Relaxed structures from a DFT study of Sb on Ta's site in Ta3N5 (Cmcm)

They can include metastable forms and reference structures, such as a clean host or a free molecule. Learned potentials proposed many of the starting structures, and made any amorphous part.

A periodic cell (N100SbTa59, charge -2), relaxed in r2SCAN:
160
Lattice="5.8084 -5.1308 10.2984 5.8084 -5.1308 -10.2984 13.553 5.1308 0" pbc="T T T"
Ta 15.49 -1.369 -9.688
N 13.554 -1.965 -9.545
N 5.808 -4.656 -9.097
Ta 9.681 -3.111 -7.725
Ta 13.554 -3.111 -7.731
N 11.626 -2.426 -7.734
N 15.487 -2.428 -7.738
N 5.81 -4.71 -6.453
N 9.692 -4.648 -6.38
N 13.548 -4.648 -6.379
N 15.483 0.485 -6.385
N 9.697 -1.964 -5.932
N 13.565 -1.967 -5.917
N 17.42 -2.005 -5.928
N 21.31 -2.007 -5.933
Ta 9.677 -6.495 -5.769
Ta 7.741 -1.386 -5.756
Ta 11.626 -1.372 -5.774
Ta 15.499 -1.362 -5.77
Ta 19.366 -1.414 -5.822
Sb 5.812 -3.825 -4.485
Ta 13.563 -3.764 -4.537
Ta 17.429 -3.782 -4.544
Ta 9.699 -3.744 -4.533
Ta 15.478 1.388 -4.536
N 19.366 -3.292 -4.394
N 15.488 -3.161 -4.395
N 3.796 -3.096 -4.374
N 7.825 -3.096 -4.371
N 11.638 -3.147 -4.394
N 13.538 1.98 -4.397
N 19.388 -0.682 -3.979
N 9.659 -5.614 -3.931
N 13.551 -5.616 -3.929
N 7.763 -0.468 -3.918
N 11.621 -0.482 -3.928
N 15.524 -0.481 -3.931
N 11.618 -7.831 -2.582
Ta 9.683 -7.152 -2.588
Ta 13.557 -7.152 -2.579
N 9.721 -2.708 -2.553
N 13.568 -2.71 -2.575
N 17.426 -2.733 -2.583
N 21.307 -2.735 -2.583
Ta 19.369 -2.054 -2.607
Ta 3.856 -2.004 -2.578
Ta 7.774 -2.004 -2.579
Ta 11.634 -2.022 -2.574
Ta 15.502 -2.02 -2.589
N 11.61 2.413 -2.577
N 15.456 2.428 -2.554
Ta 13.545 3.109 -2.579
N 5.813 -2.616 -2.514
N 19.355 -0.485 -1.25
N 9.685 -5.617 -1.233
N 13.561 -5.617 -1.232
N 17.431 -5.617 -1.235
N 21.304 -5.618 -1.237
N 3.863 -0.471 -1.219
N 7.758 -0.471 -1.216
N 11.625 -0.491 -1.232
N 15.487 -0.487 -1.238
N 9.684 -8.293 -0.766
N 13.552 -8.292 -0.765
N 3.862 -3.163 -0.76
N 7.76 -3.163 -0.76
N 11.634 -3.167 -0.752
N 15.496 -3.16 -0.764
N 9.678 1.969 -0.764
N 13.54 1.963 -0.756
Ta 5.812 -3.746 -0.655
N 19.365 -3.179 -0.743
Ta 11.615 -8.897 -0.626
Ta 9.69 -3.766 -0.628
Ta 13.565 -3.768 -0.622
Ta 17.433 -3.766 -0.629
Ta 21.297 -3.764 -0.629
Ta 7.744 1.37 -0.618
Ta 11.611 1.359 -0.625
Ta 15.484 1.366 -0.634
Ta 9.684 -6.506 0.615
Ta 13.549 -6.508 0.618
Ta 17.425 -6.503 0.611
Ta 3.873 -1.363 0.61
Ta 7.751 -1.366 0.61
Ta 11.62 -1.383 0.614
Ta 15.491 -1.376 0.606
Ta 19.363 -1.357 0.594
Ta 13.55 3.752 0.603
N 11.617 -7.1 0.744
N 5.812 -1.965 0.742
N 17.427 -1.969 0.748
N 21.296 -1.969 0.748
N 15.49 -7.1 0.757
N 9.684 -1.975 0.755
N 13.557 -1.974 0.758
N 11.613 3.155 0.752
N 15.489 3.159 0.75
N 9.687 -4.656 1.22
N 13.562 -4.656 1.22
N 17.419 -4.653 1.22
N 21.301 -4.652 1.219
N 5.811 -4.644 1.212
N 3.869 0.485 1.231
N 7.752 0.486 1.23
N 11.6 0.471 1.215
N 15.491 0.473 1.212
N 13.552 2.641 2.526
Ta 11.613 -8.263 2.576
N 9.676 -7.572 2.562
N 13.557 -7.566 2.566
Ta 5.804 -3.116 2.555
Ta 9.675 -3.124 2.573
Ta 13.553 -3.124 2.576
Ta 17.427 -3.116 2.561
Ta 21.291 -3.111 2.564
N 3.877 -2.433 2.555
N 7.741 -2.432 2.566
N 11.616 -2.44 2.565
N 15.49 -2.439 2.562
N 19.354 -2.431 2.556
Ta 11.606 2.002 2.562
Ta 15.493 2.003 2.555
N 17.435 -4.651 3.915
N 5.806 -4.648 3.911
N 9.677 -4.645 3.92
N 13.544 -4.646 3.92
N 11.594 0.462 3.908
N 15.515 0.461 3.905
N 11.617 -7.079 4.358
N 5.803 -1.967 4.376
N 9.673 -1.965 4.374
N 13.553 -1.963 4.377
N 17.425 -1.979 4.373
N 21.282 -1.964 4.359
Ta 9.683 -6.518 4.543
Ta 7.737 -1.37 4.524
Ta 11.61 -1.382 4.522
Ta 15.494 -1.382 4.52
Ta 19.357 -1.37 4.52
Ta 15.495 1.349 5.749
Ta 5.81 -3.765 5.754
Ta 9.676 -3.767 5.75
Ta 13.553 -3.768 5.752
Ta 17.423 -3.769 5.756
N 3.883 -3.163 5.905
N 7.744 -3.157 5.901
N 11.614 -3.165 5.903
N 15.488 -3.172 5.901
N 9.663 -5.598 6.378
N 11.59 -0.501 6.365
N 15.526 -0.503 6.361
N 19.366 -0.481 6.365
N 9.679 -2.701 7.723
N 13.553 -2.699 7.721
Ta 11.617 -2.027 7.716
Ta 15.492 -2.026 7.715
N 19.354 -0.488 9.057
N 11.615 -3.157 9.537
Ta 9.68 -3.763 9.682

A periodic cell (N50SbTa29), relaxed in HSE06:
80
Lattice="0 -10.2616 0 0 0 10.2984 -9.6807 -5.1308 0" pbc="T T T"
Ta -7.747 -11.63 0.624
Ta -3.875 -11.631 0.612
Ta -9.679 -6.506 0.611
Ta -5.802 -6.502 0.613
Ta -1.929 -6.498 0.625
N -5.815 -12.237 0.765
N -7.744 -7.104 0.762
N -3.87 -7.104 0.763
N -0.001 -7.11 0.755
N -1.943 -1.972 0.763
N -7.739 -9.781 1.218
N -3.873 -9.779 1.215
N -0.007 -9.785 1.226
N -5.817 -4.647 1.216
N -1.943 -4.648 1.219
N -7.761 -12.688 2.577
Ta -7.745 -8.254 2.566
Ta -0.015 -8.276 2.573
Ta -3.879 -8.248 2.57
N -5.804 -7.572 2.562
N -1.93 -7.554 2.571
Ta -5.832 -3.118 2.575
Ta -1.961 -3.121 2.566
N -3.887 -2.443 2.568
N -0.004 -2.443 2.566
N -7.755 -9.782 3.927
N -3.877 -9.787 3.924
N 0 -9.789 3.946
N -5.805 -4.656 3.927
N -1.923 -4.649 3.926
N -5.814 -12.244 4.383
N -7.732 -7.121 4.363
N -3.871 -7.115 4.375
N -0.005 -7.12 4.431
N -1.95 -1.991 4.367
Ta -7.744 -11.628 4.532
Ta -3.873 -11.646 4.526
Ta -9.679 -6.553 4.486
Ta -5.804 -6.513 4.532
Ta -1.937 -6.494 4.532
Ta -3.865 -8.907 5.747
Sb -9.679 -14.02 5.814
Ta -7.734 -8.89 5.764
Ta -5.809 -3.772 5.754
Ta -1.939 -3.757 5.763
N -7.724 -13.421 5.924
N -9.674 -8.271 5.89
N -5.802 -8.278 5.914
N -1.951 -8.29 5.928
N -3.867 -3.149 5.911
N -7.707 -10.738 6.367
N -3.858 -10.749 6.36
N -9.676 -5.679 6.362
N -5.811 -5.616 6.363
N -1.975 -5.608 6.365
N -9.678 -12.96 7.707
N -5.798 -12.938 7.718
Ta -7.7 -12.255 7.746
Ta -3.852 -12.271 7.719
N -7.739 -7.843 7.728
N -3.871 -7.813 7.726
Ta -9.668 -7.119 7.707
Ta -5.801 -7.142 7.72
Ta -1.955 -7.122 7.75
N -1.926 -2.704 7.725
N -7.75 -10.734 9.084
N -3.866 -10.738 9.076
N -9.674 -5.605 9.084
N -5.804 -5.608 9.075
N -1.925 -5.601 9.084
N -7.74 -13.411 9.531
N -5.803 -8.279 9.535
N -1.932 -8.277 9.536
N -3.872 -3.149 9.532
N -9.678 -8.28 9.554
Ta -7.751 -8.875 9.677
Ta -3.874 -8.886 9.681
Ta 0.001 -8.882 9.676
Ta -5.808 -3.758 9.685
Ta -1.932 -3.745 9.68

A periodic cell (N50SbTa29, charge -1, net moment 1 μB), relaxed in HSE06:
80
Lattice="0 -10.2616 0 0 0 10.2984 -9.6807 -5.1308 0" pbc="T T T"
Ta -7.739 -11.634 0.62
Ta -3.866 -11.636 0.616
Ta -5.808 -6.504 0.616
Ta -1.929 -6.507 0.62
Ta 0.001 -1.373 0.605
N 0 -7.104 0.747
N -5.807 -12.239 0.764
N -7.746 -7.102 0.763
N -3.874 -7.107 0.763
N -1.939 -1.972 0.766
N -7.732 -9.788 1.223
N -3.879 -9.783 1.219
N 0 -9.784 1.212
N -5.805 -4.651 1.218
N -1.95 -4.656 1.222
N -7.75 -12.698 2.57
Ta -7.75 -8.262 2.566
Ta -0.013 -8.274 2.566
Ta -3.886 -8.249 2.568
N -5.811 -7.574 2.56
N -1.935 -7.571 2.567
Ta -5.827 -3.12 2.574
Ta -1.957 -3.132 2.572
N -0.003 -2.456 2.554
N -3.88 -2.44 2.567
N -9.68 -14.942 3.902
N -7.753 -9.789 3.925
N -3.88 -9.784 3.928
N -5.802 -4.657 3.928
N -1.924 -4.655 3.926
N -5.803 -12.244 4.377
N -7.733 -7.126 4.363
N -3.882 -7.109 4.364
N -0.002 -7.114 4.403
N -1.946 -1.993 4.369
Ta -7.743 -11.645 4.54
Ta -3.866 -11.641 4.529
Ta -9.677 -6.543 4.486
Ta -5.809 -6.509 4.537
Ta -1.937 -6.511 4.539
Ta -7.743 -8.901 5.75
Sb -9.677 -14.058 5.806
Ta -3.872 -8.891 5.756
Ta -5.798 -3.76 5.757
Ta -1.933 -3.77 5.761
N -7.7 -13.401 5.933
N -9.673 -8.326 5.897
N -5.809 -8.275 5.919
N -1.973 -8.268 5.926
N -3.86 -3.148 5.909
N -7.705 -10.743 6.37
N -3.855 -10.744 6.364
N -9.663 -5.734 6.351
N -5.81 -5.613 6.367
N -1.972 -5.614 6.37
N -5.776 -12.954 7.735
N -9.676 -12.948 7.732
Ta -7.699 -12.265 7.729
Ta -3.851 -12.272 7.72
N -7.74 -7.851 7.733
N -3.885 -7.822 7.745
Ta -9.668 -7.143 7.707
Ta -5.806 -7.146 7.721
Ta -1.95 -7.133 7.743
N -1.926 -2.721 7.727
N -7.75 -10.736 9.091
N -3.867 -10.741 9.077
N -5.804 -5.61 9.077
N -1.927 -5.604 9.087
N -0.006 -0.481 9.073
N -7.73 -13.419 9.537
N -5.809 -8.281 9.543
N -1.938 -8.286 9.542
N -3.863 -3.147 9.544
N -9.678 -8.287 9.564
Ta -9.676 -14.007 9.665
Ta -7.755 -8.884 9.677
Ta -3.88 -8.888 9.68
Ta -5.803 -3.759 9.68
Ta -1.933 -3.755 9.683

A periodic cell (N50SbTa29, charge -2), relaxed in HSE06:
80
Lattice="0 -10.2616 0 0 0 10.2984 -9.6807 -5.1308 0" pbc="T T T"
Ta -7.734 -11.628 0.623
Ta -3.86 -11.626 0.631
Ta -5.812 -6.496 0.631
Ta -1.934 -6.502 0.626
Ta 0.001 -1.362 0.604
N -5.802 -12.229 0.773
N -7.748 -7.091 0.771
N -3.879 -7.098 0.77
N 0.001 -7.091 0.751
N -1.935 -1.961 0.77
N -7.735 -9.784 1.237
N -3.889 -9.774 1.231
N -0.001 -9.77 1.198
N -1.955 -4.655 1.232
N -5.792 -4.643 1.23
N -0.004 -2.486 2.536
N -7.737 -12.705 2.571
Ta -7.757 -8.263 2.578
Ta -0.012 -8.255 2.571
Ta -3.896 -8.239 2.575
N -5.819 -7.563 2.562
N -1.945 -7.577 2.569
Ta -5.814 -3.108 2.581
Ta -1.948 -3.134 2.583
N -3.869 -2.423 2.567
N 0.001 -9.842 3.841
N -7.73 -9.782 3.936
N -3.882 -9.766 3.94
N -1.943 -4.65 3.933
N -5.799 -4.639 3.938
N -5.783 -12.229 4.367
N -7.737 -7.121 4.369
N -3.901 -7.085 4.354
N 0 -7.063 4.351
N -1.943 -1.99 4.373
Ta -3.857 -11.618 4.545
Ta -9.678 -6.521 4.485
Ta -7.741 -11.653 4.558
Ta -5.819 -6.486 4.554
Ta -1.94 -6.521 4.558
Ta -7.753 -8.9 5.746
Sb -9.679 -14.09 5.814
Ta -3.89 -8.858 5.772
Ta -1.927 -3.77 5.755
Ta -5.781 -3.728 5.769
N -7.646 -13.333 5.948
N -9.675 -8.423 5.933
N -5.816 -8.247 5.931
N -2.033 -8.2 5.939
N -3.856 -3.121 5.922
N -9.666 -5.82 6.324
N -7.69 -10.73 6.383
N -3.854 -10.725 6.376
N -5.823 -5.594 6.379
N -1.986 -5.6 6.379
Ta -7.705 -12.251 7.725
Ta -3.851 -12.257 7.734
Ta -9.672 -7.168 7.71
Ta -5.816 -7.133 7.736
Ta -1.946 -7.12 7.739
N -1.933 -2.72 7.744
N -5.759 -12.95 7.767
N -9.676 -12.84 7.822
N -7.741 -7.846 7.752
N -3.909 -7.818 7.778
N -7.718 -10.723 9.106
N -3.868 -10.728 9.088
N -5.809 -5.598 9.09
N -1.954 -5.594 9.101
N -0.003 -0.475 9.062
N -7.723 -13.415 9.552
N -5.818 -8.267 9.565
N -1.949 -8.284 9.553
N 0 -3.162 9.584
N -3.858 -3.132 9.565
Ta -7.755 -8.879 9.691
Ta -3.888 -8.875 9.686
Ta 0.001 -8.863 9.662
Ta -1.937 -3.75 9.692
Ta -5.8 -3.747 9.688

A periodic cell (N50SbTa29, charge +2), relaxed in HSE06:
80
Lattice="0 -10.2616 0 0 0 10.2984 -9.6807 -5.1308 0" pbc="T T T"
Ta -7.694 -11.609 0.606
Ta -3.864 -11.629 0.603
N 0 -7.031 0.641
Ta -5.812 -6.501 0.605
Ta -1.982 -6.481 0.608
N -5.784 -12.239 0.734
N -3.899 -7.108 0.731
Ta -9.68 -6.533 0.662
N -7.75 -7.108 0.776
N -1.934 -1.974 0.778
N -7.719 -9.772 1.212
N -3.876 -9.778 1.207
N -0.003 -9.775 1.249
N -5.819 -4.647 1.206
N -1.969 -4.64 1.208
Ta -0.01 -8.162 2.34
N -7.725 -12.625 2.503
Ta -3.877 -8.259 2.542
N -1.963 -7.491 2.497
Ta -5.826 -3.127 2.542
Ta -7.728 -8.266 2.553
N -5.796 -7.576 2.565
Ta -1.972 -3.137 2.556
N -3.889 -2.449 2.569
N -0.002 -2.442 2.584
N -7.761 -9.815 3.928
N -3.855 -9.794 3.922
N -5.821 -4.661 3.924
N -1.91 -4.684 3.925
N -9.675 -14.006 4.144
N -0.005 -7.307 4.327
N -5.829 -12.26 4.384
N -7.718 -7.121 4.367
N -3.853 -7.134 4.378
N -1.96 -1.997 4.374
Ta -7.711 -11.678 4.517
Ta -3.876 -11.651 4.51
Ta -5.8 -6.517 4.518
Ta -1.97 -6.546 4.516
Ta -9.676 -6.865 4.671
Ta -3.84 -8.928 5.75
Ta -7.652 -8.956 5.759
Ta -5.835 -3.795 5.751
Ta -2.027 -3.825 5.758
N -9.673 -8.35 5.859
N -5.781 -8.303 5.907
N -3.891 -3.182 5.905
N -7.74 -13.422 5.99
N -1.935 -8.293 5.988
Sb -9.678 -14.082 6.109
N -3.848 -10.766 6.349
N 0 -0.616 6.293
N -7.698 -10.77 6.352
N -5.832 -5.633 6.355
N -1.995 -5.643 6.351
N -5.771 -12.929 7.726
Ta -3.838 -12.269 7.721
N -7.762 -7.864 7.707
N -3.898 -7.806 7.733
Ta -5.82 -7.14 7.721
N -1.908 -2.727 7.698
Ta -7.637 -12.244 7.772
N 0 -7.809 7.785
Ta -9.672 -7.152 7.8
Ta -2.022 -7.111 7.774
N -7.697 -10.711 9.061
N -3.846 -10.743 9.069
N -9.674 -5.601 9.066
N -5.819 -5.612 9.07
N -1.975 -5.579 9.06
N -7.727 -13.417 9.53
N -5.817 -8.277 9.528
N -1.947 -8.284 9.536
N -3.858 -3.145 9.526
Ta -0.002 -8.874 9.646
N -9.679 -8.251 9.573
Ta -7.73 -8.874 9.674
Ta -3.885 -8.892 9.674
Ta -5.797 -3.764 9.676
Ta -1.952 -3.744 9.677

A periodic cell (N50SbTa29, charge +1, net moment 1 μB), relaxed in HSE06:
80
Lattice="0 -10.2616 0 0 0 10.2984 -9.6807 -5.1308 0" pbc="T T T"
Ta -7.692 -11.607 0.607
Ta -3.859 -11.631 0.604
N -0.002 -7.023 0.635
Ta -5.815 -6.499 0.605
Ta -1.976 -6.48 0.603
N -5.785 -12.236 0.736
N -3.898 -7.105 0.733
Ta 0.001 -1.4 0.659
N -7.75 -7.1 0.774
N -1.936 -1.973 0.783
N -7.702 -9.77 1.213
N -3.88 -9.777 1.21
N -0.005 -9.771 1.249
N -5.813 -4.644 1.206
N -1.972 -4.643 1.215
Ta -0.011 -8.155 2.335
N -7.729 -12.625 2.502
Ta -3.879 -8.252 2.541
N -1.962 -7.493 2.5
Ta -5.829 -3.126 2.542
Ta -7.731 -8.268 2.555
N -5.8 -7.572 2.561
Ta -1.972 -3.143 2.568
N -3.89 -2.448 2.572
N 0 -2.43 2.574
N -7.779 -9.818 3.922
N -3.866 -9.792 3.92
N -5.817 -4.659 3.922
N -1.893 -4.685 3.927
N -9.679 -14.051 4.125
N -0.004 -7.333 4.328
N -5.833 -12.258 4.385
N -7.715 -7.12 4.368
N -3.858 -7.127 4.373
N -1.958 -1.988 4.374
Ta -7.716 -11.689 4.53
Ta -3.873 -11.651 4.506
Ta -1.966 -6.552 4.523
Ta -5.798 -6.514 4.518
Ta -9.672 -6.862 4.655
Ta -7.658 -8.96 5.746
Ta -3.844 -8.92 5.749
Ta -5.824 -3.783 5.754
Ta -2.006 -3.827 5.775
N -9.673 -8.37 5.853
N -5.785 -8.305 5.907
N -3.886 -3.178 5.89
N -7.738 -13.417 5.999
N -1.943 -8.283 5.985
Sb -0.002 -8.963 6.104
N -3.84 -10.762 6.35
N -9.668 -5.769 6.296
N -7.703 -10.771 6.357
N -5.825 -5.628 6.353
N -1.991 -5.647 6.358
N -5.761 -12.942 7.734
Ta -3.838 -12.269 7.712
N -7.758 -7.864 7.703
N -3.901 -7.809 7.737
Ta -5.818 -7.143 7.718
N -1.912 -2.739 7.707
N -9.677 -12.916 7.798
Ta -7.643 -12.249 7.769
Ta -9.666 -7.154 7.778
Ta -2.013 -7.111 7.781
N -7.722 -10.708 9.065
N -3.851 -10.742 9.068
N -5.816 -5.611 9.066
N -1.977 -5.574 9.063
N -0.009 -0.466 9.066
N -7.725 -13.419 9.54
N -5.819 -8.274 9.53
N -1.951 -8.291 9.539
N -3.854 -3.136 9.54
Ta -9.68 -13.998 9.646
N -9.679 -8.25 9.579
Ta -7.741 -8.873 9.669
Ta -3.889 -8.891 9.673
Ta -5.795 -3.758 9.665
Ta -1.952 -3.734 9.682

A periodic cell (N50SbTa29), relaxed in DD-RSH-CAM:
80
Lattice="0 -10.2616 0 0 0 10.2984 -9.6807 -5.1308 0" pbc="T T T"
Ta -7.747 -11.63 0.625
Ta -3.875 -11.632 0.613
Ta -9.679 -6.507 0.613
Ta -5.802 -6.502 0.614
Ta -1.928 -6.499 0.627
N -5.815 -12.238 0.766
N -7.744 -7.106 0.764
N -3.87 -7.106 0.764
N -0.001 -7.111 0.755
N -1.943 -1.974 0.765
N -7.74 -9.782 1.218
N -3.874 -9.78 1.214
N -0.007 -9.786 1.225
N -5.817 -4.648 1.216
N -1.943 -4.649 1.219
N -7.761 -12.689 2.577
Ta -7.745 -8.256 2.566
Ta -3.879 -8.251 2.57
Ta -0.015 -8.28 2.573
N -5.804 -7.574 2.562
N -1.93 -7.556 2.571
Ta -5.833 -3.121 2.575
Ta -1.962 -3.123 2.566
N -3.887 -2.445 2.568
N -0.004 -2.444 2.567
N -7.755 -9.783 3.927
N -3.877 -9.789 3.924
N 0 -9.79 3.946
N -5.804 -4.657 3.928
N -1.923 -4.65 3.927
N -5.814 -12.245 4.381
N -7.732 -7.122 4.361
N -3.871 -7.116 4.374
N -0.005 -7.121 4.431
N -1.95 -1.992 4.365
Ta -7.744 -11.628 4.531
Ta -3.873 -11.646 4.525
Ta -9.678 -6.552 4.485
Ta -5.803 -6.513 4.531
Ta -1.937 -6.494 4.531
Ta -3.865 -8.907 5.748
Sb -9.679 -14.018 5.813
Ta -7.734 -8.89 5.765
Ta -5.809 -3.772 5.755
Ta -1.939 -3.756 5.764
N -7.722 -13.419 5.926
N -9.674 -8.268 5.891
N -5.802 -8.276 5.915
N -1.953 -8.288 5.929
N -3.866 -3.148 5.912
N -7.708 -10.737 6.366
N -3.858 -10.748 6.359
N -9.676 -5.678 6.361
N -5.811 -5.615 6.362
N -1.975 -5.607 6.365
N -9.679 -12.959 7.705
N -5.797 -12.936 7.718
Ta -7.699 -12.252 7.745
Ta -3.851 -12.268 7.719
N -7.739 -7.842 7.729
N -3.871 -7.812 7.726
Ta -9.667 -7.116 7.708
Ta -5.801 -7.139 7.72
Ta -1.955 -7.12 7.749
N -1.925 -2.702 7.725
N -7.75 -10.734 9.084
N -3.866 -10.737 9.077
N -9.674 -5.604 9.085
N -5.804 -5.607 9.076
N -1.926 -5.601 9.084
N -7.74 -13.41 9.529
N -5.803 -8.278 9.534
N -1.932 -8.276 9.534
N -3.871 -3.148 9.531
N -9.678 -8.279 9.553
Ta -7.752 -8.875 9.676
Ta -3.874 -8.885 9.68
Ta 0.001 -8.881 9.675
Ta -5.808 -3.758 9.684
Ta -1.932 -3.745 9.679

A periodic cell (N50SbTa29, charge -1, net moment 1 μB), relaxed in DD-RSH-CAM:
80
Lattice="0 -10.2616 0 0 0 10.2984 -9.6807 -5.1308 0" pbc="T T T"
Ta -7.738 -11.634 0.622
Ta -3.865 -11.637 0.617
Ta -9.68 -6.505 0.607
Ta -5.808 -6.505 0.617
Ta -1.929 -6.507 0.621
N 0 -7.105 0.748
N -5.807 -12.241 0.766
N -7.745 -7.103 0.764
N -3.874 -7.109 0.765
N -1.939 -1.973 0.767
N -7.733 -9.788 1.223
N -3.879 -9.784 1.218
N 0 -9.784 1.212
N -5.805 -4.651 1.218
N -1.95 -4.657 1.222
N -7.751 -12.7 2.57
Ta -7.75 -8.264 2.566
Ta -3.886 -8.252 2.568
Ta -0.013 -8.277 2.565
N -5.811 -7.576 2.559
N -1.935 -7.573 2.567
Ta -5.827 -3.123 2.574
Ta -1.957 -3.134 2.572
N -0.003 -2.457 2.555
N -3.881 -2.442 2.567
N -9.679 -14.941 3.903
N -7.753 -9.79 3.925
N -3.88 -9.786 3.928
N -5.801 -4.658 3.928
N -1.924 -4.656 3.927
N -5.803 -12.246 4.377
N -7.733 -7.126 4.361
N -3.882 -7.11 4.362
N -0.003 -7.117 4.405
N -1.945 -1.993 4.369
Ta -7.743 -11.645 4.539
Ta -3.866 -11.641 4.528
Ta -9.677 -6.543 4.485
Ta -5.809 -6.509 4.537
Ta -1.937 -6.51 4.538
Sb -9.677 -14.055 5.805
Ta -7.744 -8.901 5.75
Ta -3.874 -8.892 5.757
Ta -5.797 -3.761 5.757
Ta -1.933 -3.77 5.763
N -7.701 -13.401 5.934
N -9.673 -8.322 5.899
N -5.809 -8.275 5.92
N -1.973 -8.267 5.927
N -3.86 -3.147 5.909
N -7.707 -10.743 6.37
N -3.855 -10.744 6.363
N -9.662 -5.73 6.35
N -5.81 -5.612 6.366
N -1.971 -5.613 6.37
N -5.776 -12.952 7.734
N -9.676 -12.949 7.729
Ta -7.698 -12.262 7.729
Ta -3.851 -12.27 7.72
N -7.74 -7.849 7.734
N -3.884 -7.82 7.745
Ta -9.668 -7.139 7.708
Ta -5.805 -7.144 7.721
Ta -1.95 -7.13 7.743
N -1.925 -2.719 7.727
N -7.751 -10.735 9.091
N -3.867 -10.74 9.077
N -5.804 -5.61 9.077
N -1.927 -5.604 9.087
N -0.007 -0.479 9.074
N -7.731 -13.418 9.536
N -5.809 -8.28 9.542
N -1.938 -8.285 9.541
N -3.863 -3.147 9.543
N -9.678 -8.286 9.563
Ta -9.677 -14.007 9.664
Ta -7.755 -8.884 9.675
Ta -3.88 -8.888 9.678
Ta -5.803 -3.759 9.678
Ta -1.934 -3.754 9.682

A periodic cell (N50SbTa29, charge -2), relaxed in DD-RSH-CAM:
80
Lattice="0 -10.2616 0 0 0 10.2984 -9.6807 -5.1308 0" pbc="T T T"
Ta -7.733 -11.626 0.625
Ta -3.86 -11.629 0.633
Ta -9.68 -6.494 0.611
Ta -5.811 -6.497 0.633
Ta -1.932 -6.5 0.627
N -5.803 -12.229 0.774
N -7.748 -7.092 0.773
N -3.877 -7.098 0.772
N 0.001 -7.091 0.752
N -1.936 -1.964 0.772
N -7.736 -9.784 1.237
N -3.889 -9.776 1.229
N -0.001 -9.769 1.197
N -1.955 -4.654 1.233
N -5.792 -4.644 1.228
N -0.003 -2.48 2.542
N -7.738 -12.703 2.571
Ta -7.757 -8.266 2.58
Ta -0.013 -8.257 2.572
Ta -3.895 -8.243 2.575
N -5.817 -7.568 2.56
N -1.944 -7.576 2.567
Ta -5.816 -3.112 2.582
Ta -1.949 -3.138 2.586
N -3.87 -2.426 2.568
N -9.679 -14.965 3.845
N -7.735 -9.784 3.937
N -3.884 -9.769 3.94
N -1.938 -4.654 3.935
N -5.798 -4.643 3.939
N -9.68 -12.204 4.361
N -5.786 -12.229 4.366
N -7.739 -7.12 4.368
N -3.9 -7.085 4.352
N -1.942 -1.99 4.374
Ta -3.857 -11.622 4.542
Ta -9.677 -6.512 4.489
Ta -7.742 -11.655 4.559
Ta -5.819 -6.491 4.551
Ta -1.939 -6.525 4.559
Ta -7.756 -8.898 5.749
Ta -3.889 -8.859 5.773
Sb 0 -8.949 5.812
Ta -1.927 -3.767 5.759
Ta -5.783 -3.728 5.77
N -7.655 -13.342 5.946
N -9.675 -8.413 5.933
N -5.817 -8.25 5.933
N -2.025 -8.211 5.936
N -3.856 -3.123 5.923
N -9.662 -5.803 6.328
N -7.689 -10.727 6.383
N -3.853 -10.724 6.375
N -5.822 -5.594 6.378
N -1.99 -5.598 6.377
Ta -3.851 -12.255 7.734
Ta -7.704 -12.249 7.721
Ta -9.672 -7.156 7.709
Ta -5.818 -7.133 7.736
Ta -1.944 -7.12 7.735
N -1.932 -2.718 7.745
N -9.675 -12.855 7.807
N -5.761 -12.948 7.766
N -7.743 -7.844 7.753
N -3.907 -7.814 7.776
N -7.721 -10.724 9.105
N -3.869 -10.728 9.089
N -5.809 -5.598 9.09
N -1.95 -5.596 9.097
N -0.005 -0.472 9.067
N -7.722 -13.413 9.55
N -5.818 -8.268 9.563
N -1.949 -8.282 9.55
N 0 -3.156 9.581
N -3.857 -3.132 9.563
Ta -9.68 -13.988 9.66
Ta -7.756 -8.88 9.688
Ta -3.889 -8.874 9.683
Ta -1.938 -3.752 9.69
Ta -5.799 -3.747 9.684

A periodic cell (N50SbTa29, charge +2), relaxed in DD-RSH-CAM:
80
Lattice="0 -10.2616 0 0 0 10.2984 -9.6807 -5.1308 0" pbc="T T T"
Ta -7.693 -11.609 0.608
Ta -3.863 -11.629 0.604
N 0 -7.031 0.643
Ta -5.812 -6.502 0.607
Ta -1.982 -6.481 0.61
N -5.783 -12.24 0.736
N -3.899 -7.109 0.733
Ta -9.679 -6.533 0.665
N -7.75 -7.109 0.778
N -1.934 -1.974 0.779
N -7.719 -9.773 1.211
N -3.876 -9.779 1.207
N -0.003 -9.775 1.248
N -5.819 -4.648 1.206
N -1.969 -4.641 1.207
Ta -0.011 -8.164 2.341
N -7.725 -12.626 2.503
Ta -3.878 -8.262 2.542
N -1.963 -7.493 2.496
Ta -5.826 -3.13 2.542
Ta -7.728 -8.268 2.553
N -5.796 -7.578 2.565
Ta -1.972 -3.14 2.556
N -3.889 -2.452 2.569
N -0.002 -2.444 2.584
N -7.758 -9.816 3.929
N -3.856 -9.796 3.922
N -5.819 -4.662 3.924
N -1.911 -4.685 3.925
N -9.675 -14.006 4.145
N -0.005 -7.306 4.329
N -5.829 -12.262 4.382
N -7.718 -7.122 4.365
N -3.853 -7.136 4.376
N -1.96 -1.999 4.373
Ta -7.71 -11.679 4.516
Ta -3.876 -11.652 4.508
Ta -5.8 -6.518 4.517
Ta -1.97 -6.547 4.515
Ta -9.676 -6.866 4.672
Ta -7.651 -8.956 5.76
Ta -3.84 -8.928 5.75
Ta -5.834 -3.795 5.752
Ta -2.028 -3.825 5.759
N -9.673 -8.348 5.86
N -5.782 -8.303 5.909
N -3.89 -3.182 5.907
N -7.737 -13.42 5.991
N -1.938 -8.29 5.989
Sb -9.678 -14.077 6.106
N -3.848 -10.766 6.348
N 0 -0.614 6.29
N -7.697 -10.77 6.351
N -5.832 -5.633 6.354
N -1.997 -5.643 6.35
N -5.77 -12.926 7.726
Ta -3.837 -12.266 7.721
N -7.763 -7.861 7.707
N -3.899 -7.804 7.733
Ta -5.82 -7.137 7.722
N -1.907 -2.724 7.698
Ta -7.635 -12.242 7.772
N 0 -7.808 7.783
Ta -9.671 -7.146 7.801
Ta -2.023 -7.11 7.774
N -7.698 -10.711 9.061
N -3.845 -10.742 9.069
N -9.674 -5.598 9.068
N -5.818 -5.611 9.071
N -1.975 -5.578 9.06
N -7.727 -13.416 9.528
N -5.818 -8.276 9.527
N -1.947 -8.283 9.535
N -3.857 -3.144 9.525
Ta -0.002 -8.872 9.643
N -9.679 -8.248 9.572
Ta -7.731 -8.874 9.672
Ta -3.886 -8.891 9.673
Ta -5.797 -3.763 9.675
Ta -1.952 -3.744 9.675
